Relaxed structures: In2MnFeO6

The amount of Sn in In2MnFeO6 was varied, by putting it in place of one In atom in cells of 40 and 20 atoms. In each cell the atoms and the lattice relaxed.

Sn substituting for In in In2MnFeO6 (P-6m2), 12.5% Sn, spin-polarized, not the ground state, relaxed in PBE:
{"group": "P3m1", "cell": {"a": 6.771, "c": 12.224}, "sites": [["Fe", "1b", "1/3", "2/3", 0.9993], ["Fe", "3d", 0.3323, 0.1662, 0.9971], ["In", "1a", 0, 0, 0.7475], ["In", "3d", 0, 0.5, 0.7464], ["In", "3d", 0.5001, 0.0002, 0.2521], ["Mn", "1c", "2/3", "1/3", 0.4982], ["Mn", "3d", 0.1658, 0.3317, 0.5011], ["O", "1a", 0, 0, 0.5031], ["O", "1a", 0, 0, 0.997], ["O", "1b", "1/3", "2/3", 0.176], ["O", "1b", "1/3", "2/3", 0.8308], ["O", "1c", "2/3", "1/3", 0.338], ["O", "1c", "2/3", "1/3", 0.655], ["O", "3d", 0.0017, 0.5008, 0.4965], ["O", "3d", 0.1593, 0.3187, 0.3417], ["O", "3d", 0.1674, 0.3349, 0.6574], ["O", "3d", 0.3173, 0.1586, 0.1734], ["O", "3d", 0.335, 0.1675, 0.8289], ["O", "3d", 0.5007, 0.0015, 0.0056], ["Sn", "1a", 0, 0, 0.2549]]}

Sn substituting for In in In2MnFeO6 (P-6m2), 25% Sn, spin-polarized, not the ground state, relaxed in PBE:
20
Lattice="3.3968 0 0 -1.6984 2.9417 0 0 0 24.4967" pbc="T T T"
O 1.698 0.981 0.075
O 0 1.961 2.188
Sn 1.698 0.981 3.119
O 0 0 4.175
O 1.698 0.981 6.096
Mn 0 0 6.184
O 0 0 8.067
In 1.698 0.981 9.206
O 0 1.961 10.166
O 1.698 0.981 12.242
Fe 0 1.961 12.271
O 0 1.961 14.336
In 1.698 0.981 15.334
O 0 0 16.432
Mn 0 0 18.341
O 1.698 0.981 18.361
O 0 0 20.28
In 1.698 0.981 21.329
O 0 1.961 22.378
Fe 0 1.961 24.387
